Tetragonal Ti2TaRh from first principles

The starting structure is a calculated one from the Alexandria database (agm001116209).

The geometry is from r2SCAN (our DFT code, 500 eV cutoff) under symmetry constraints. Values from the hybrid HSE06 (our DFT code) follow a separate relaxation.

Computing times, on virtual CPUs of a shared AMD EPYC server
Method | k-points | One run
r2SCAN (our DFT code) | 12×12×6 | 42 s on 1 CPU
r2SCAN (VASP) | 12×12×6 | not given
MS1 (VASP) | 12×12×6 | not given
LAK (VASP) | 12×12×6 | not given
HSE06 (our DFT code) | 10×10×5 | 30 s on 4 CPUs
PBEsol+DMFT (w2dynamics) | 18×18×8 | not given
One run is the wall time to compute the 4-atom cell from scratch, at fixed geometry with those k-points, plus any analysis of its bands, orbitals and charges, which differs between methods. DMFT's k-points and times are for primitive cells, which can have fewer atoms, and one run covers its bands and all the iterations of its loop.

The plasma energy is the unscreened one, from the bands' slopes on the Fermi surface, which was sampled on a fine grid of its own, and not on the k-mesh. It is not the plasmon's energy, which is shifted by transitions between bands. Among metals that have been measured, Drude fits to optical data mostly come within 10% of such values for simple and noble metals. They are up to about 40% lower for transition metals and their compounds, and lower still for strongly correlated ones. The mean over directions is a root mean square, and can be far from the value in any one direction: here the values in the basal plane and along c differ by a factor of up to 1.7. Spin-orbit coupling can matter with Ta: in tests on metals with 5d elements, it lowered the plasma energy by 5% typically and 17% at most. The product ρλ of resistivity and mean free path follows from the Fermi surface alone, which was sampled on a fine grid of its own, and not on the k-mesh. It assumes one mean free path λ for all electrons, and gives neither ρ nor λ by itself. The smaller it is, the less resistivity a thin film's or wire's surfaces add. As a guide to real films it is rough: among metals that have been measured, fits to resistivity against thickness match it for some, and are larger for most, at times tenfold. The mean over directions is a harmonic one, and can be far from the value in any one direction: here the values in the basal plane and along c differ by a factor of up to 2.6. Spin-orbit coupling can matter with Ta: in tests on W and Pt, it raised ρλ by 10 to 25%. HSE06 tends to make a metal's bands too wide and its moments too large, so a GGA is often nearer to measurement.

The crystal is tetragonal (P4/mmm). Its primitive cell in extended XYZ format, in Å:
4
Lattice="3.0962 0 0 0 3.0962 0 0 0 6.675" pbc="T T T"
Ti 0 0 1.778
Ti 0 0 4.897
Rh 1.548 1.548 3.338
Ta 1.548 1.548 0

At 0 K, PBEsol in our DFT code finds no imaginary vibration in a supercell of 128 atoms.

Property | Method and value
Formation energy (eV/atom) | r2SCAN gives −0.466, HSE06 gives −0.533
Volume per atom (Å³) | r2SCAN gives 16.00, HSE06 gives 15.95
Drude plasma energy (mean over directions), in eV | r2SCAN gives 4.68
Resistivity times mean free path, ρλ (mean over directions), in 10⁻¹⁶ Ω m² | r2SCAN gives 9.65

It has no band gap in r2SCAN. It has none in HSE06 either. Dynamical mean-field theory (PBEsol+DMFT in w2dynamics; U = 4.5 eV and J = 0.67 eV on Rh d; U = 3.7 eV and J = 0.57 eV on Ti d) describes the paramagnet at 600 K. Such results depend on U and J. The paramagnet is a Fermi liquid. It has a mass enhancement of 1.1 and no large unscreened d moment.